Relaxed structures: YGaN2

Biaxial strain was applied to YGaN2 in the (110) plane. Positive strain is tensile. Indices refer to the conventional cell of the ordered crystal (P-4m2). The atoms and the rest of the lattice relaxed, so that the only stress is the imposed one.

YGaN2 (P-4m2), relaxed in PW91 (SIESTA):
{"group": "P-4m2", "cell": {"a": 3.519, "c": 4.885}, "sites": [["Ga", "1a", 0, 0, 0], ["N", "2g", 0, 0.5, 0.2181], ["Y", "1c", 0.5, 0.5, 0.5]]}

YGaN2 (P-4m2), -0.75% biaxial strain in the (110) plane, relaxed in PBEsol (Quantum ESPRESSO):
{"group": "C222", "cell": {"a": 4.855, "b": 4.944, "c": 4.796}, "sites": [["Ga", "2a", 0, 0, 0], ["N", "4k", 0.25, 0.25, 0.7862], ["Y", "2c", 0, 0.5, 0.5]]}

YGaN2 (P-4m2), -0.75% biaxial strain in the (110) plane, relaxed in LAK (VASP):
{"group": "C222", "cell": {"a": 4.906, "b": 4.996, "c": 4.895}, "sites": [["Ga", "2a", 0, 0, 0], ["N", "4k", 0.25, 0.25, 0.7856], ["Y", "2c", 0, 0.5, 0.5]]}

YGaN2 (P-4m2), -0.75% biaxial strain in the (110) plane, relaxed in PW91 (SIESTA):
{"group": "C222", "cell": {"a": 4.939, "b": 5.026, "c": 4.849}, "sites": [["Ga", "2a", 0, 0, 0], ["N", "4k", 0.25, 0.25, 0.7824], ["Y", "2c", 0, 0.5, 0.5]]}

YGaN2 (P-4m2), +0.75% biaxial strain in the (110) plane, relaxed in PBEsol (Quantum ESPRESSO):
{"group": "C222", "cell": {"a": 4.838, "b": 4.929, "c": 4.869}, "sites": [["Ga", "2a", 0, 0, 0], ["N", "4k", 0.25, 0.25, 0.2147], ["Y", "2c", 0, 0.5, 0.5]]}

YGaN2 (P-4m2), +0.75% biaxial strain in the (110) plane, relaxed in LAK (VASP):
{"group": "C222", "cell": {"a": 4.889, "b": 4.98, "c": 4.969}, "sites": [["Ga", "2a", 0, 0, 0], ["N", "4k", 0.25, 0.25, 0.2153], ["Y", "2c", 0, 0.5, 0.5]]}

YGaN2 (P-4m2), +0.75% biaxial strain in the (110) plane, relaxed in PW91 (SIESTA):
{"group": "C222", "cell": {"a": 4.923, "b": 5.014, "c": 4.922}, "sites": [["Ga", "2a", 0, 0, 0], ["N", "4k", 0.25, 0.25, 0.2186], ["Y", "2c", 0, 0.5, 0.5]]}

YGaN2 (P-4m2), +1.5% biaxial strain in the (110) plane, relaxed in PBEsol (Quantum ESPRESSO):
{"group": "C222", "cell": {"a": 4.781, "b": 4.965, "c": 4.905}, "sites": [["Ga", "2a", 0, 0, 0], ["N", "4k", 0.25, 0.25, 0.2152], ["Y", "2c", 0, 0.5, 0.5]]}

YGaN2 (P-4m2), +1.5% biaxial strain in the (110) plane, relaxed in LAK (VASP):
{"group": "C222", "cell": {"a": 4.838, "b": 5.017, "c": 5.006}, "sites": [["Ga", "2a", 0, 0, 0], ["N", "4k", 0.25, 0.25, 0.2157], ["Y", "2c", 0, 0.5, 0.5]]}

YGaN2 (P-4m2), +1.5% biaxial strain in the (110) plane, relaxed in PW91 (SIESTA):
{"group": "C222", "cell": {"a": 4.867, "b": 5.051, "c": 4.959}, "sites": [["Ga", "2a", 0, 0, 0], ["N", "4k", 0.25, 0.25, 0.219], ["Y", "2c", 0, 0.5, 0.5]]}

YGaN2 (P-4m2), +1.5% biaxial strain in the (110) plane, other dimensions held, relaxed in PBEsol (Quantum ESPRESSO):
{"group": "C222", "cell": {"a": 4.892, "b": 4.965, "c": 4.905}, "sites": [["Ga", "2a", 0, 0, 0], ["N", "4k", 0.25, 0.25, 0.2158], ["Y", "2c", 0, 0.5, 0.5]]}

YGaN2 (P-4m2), +1.5% biaxial strain in the (110) plane, other dimensions held, relaxed in LAK (VASP):
{"group": "C222", "cell": {"a": 4.943, "b": 5.017, "c": 5.006}, "sites": [["Ga", "2a", 0, 0, 0], ["N", "4k", 0.25, 0.25, 0.2163], ["Y", "2c", 0, 0.5, 0.5]]}

YGaN2 (P-4m2), +1.5% biaxial strain in the (110) plane, other dimensions held, relaxed in PW91 (SIESTA):
{"group": "C222", "cell": {"a": 4.976, "b": 5.051, "c": 4.959}, "sites": [["Ga", "2a", 0, 0, 0], ["N", "4k", 0.25, 0.25, 0.2199], ["Y", "2c", 0, 0.5, 0.5]]}
